Tetragonal Ta5Mo2 from first principles

The starting structure is a calculated one from the Alexandria database (agm003258303).

Method
We optimised the atoms and lattice with plane-wave r2SCAN in our DFT code, keeping the symmetry. We then ran the hybrid HSE06 (our DFT code) on the result. For comparison we relaxed it with PBEsol (our DFT code) and the machine-learned potential MACE-MPA-0.

Computing times, on virtual CPUs of a shared Intel Xeon server
Method | k-points | One run
r2SCAN (our DFT code) | 11×11×11 | 2 min on 1 CPU
r2SCAN (VASP) | 11×11×11 | not given
PBEsol (our DFT code) | 11×11×11 | 67 s on 1 CPU
r2SCAN+SOC (our DFT code) | 11×11×11 | 2.5 min on 2 CPUs
HSE06 (our DFT code) | 10×10×10 | 68 s on 16 CPUs
HSEsol (our DFT code) | 10×10×10 | 68 s on 16 CPUs
MACE-MPA-0 | n/a | under 1 s on 1 CPU
PBEsol+DMFT (w2dynamics) | 12×12×12 | not given
One run is the wall time to compute the 7-atom cell from scratch, at fixed geometry with those k-points, plus any analysis of its bands, orbitals and charges, which differs between methods. DMFT's k-points and times are for primitive cells, which can have fewer atoms, and one run covers its bands and all the iterations of its loop.

HSE06 tends to make a metal's bands too wide and its moments too large, so a GGA is often nearer to measurement. The density of states is a broadened average over interpolated bands, and can be 20% or more from the value at the Fermi level itself.

Structure
The crystal is tetragonal (I4/mmm). Its primitive cell in extended XYZ format, in Å:
7
Lattice="0 -3.2397 0 -3.2397 0 0 1.6199 -1.6199 -11.4935" pbc="T T T"
Mo -1.62 -1.62 -1.617
Mo 0 -3.24 -9.877
Ta 0 0 0
Ta -1.62 -1.62 -8.319
Ta 0 -3.24 -3.174
Ta -1.62 -1.62 -4.902
Ta 0 -3.24 -6.591

Stability
At 0 K, PBEsol finds no imaginary vibration at the zone centre.

Properties
Property | Method and value
Formation energy (eV/atom) | r2SCAN gives −0.112, PBEsol gives −0.108, MACE-MPA-0 gives −0.116
Volume per atom (Å³) | r2SCAN gives 17.23, PBEsol gives 16.87, MACE-MPA-0 gives 17.47
Bulk modulus (GPa) | PBEsol gives 226, MACE-MPA-0 gives 234
Density of states at E_F (states/eV per atom) | r2SCAN gives 0.98, HSE06 gives 0.86, PBEsol gives 0.99
Shear modulus (GPa) | PBEsol gives 67, MACE-MPA-0 gives 58
Debye temperature from elasticity (K) | PBEsol gives 273, MACE-MPA-0 gives 256
Highest phonon at Γ (cm⁻¹) | PBEsol gives 234, MACE-MPA-0 gives 214

It has no band gap in r2SCAN, and the states at the Fermi level are mainly Ta d and Mo d. It has none in HSE06 or HSEsol either. Dynamical mean-field theory (PBEsol+DMFT in w2dynamics; U = 3.2 eV and J = 0.53 eV on Mo d) describes the paramagnet at 600 K. Such results depend on U and J. The paramagnet is a Fermi liquid. It has a mass enhancement of 1.0 and no large unscreened d moment.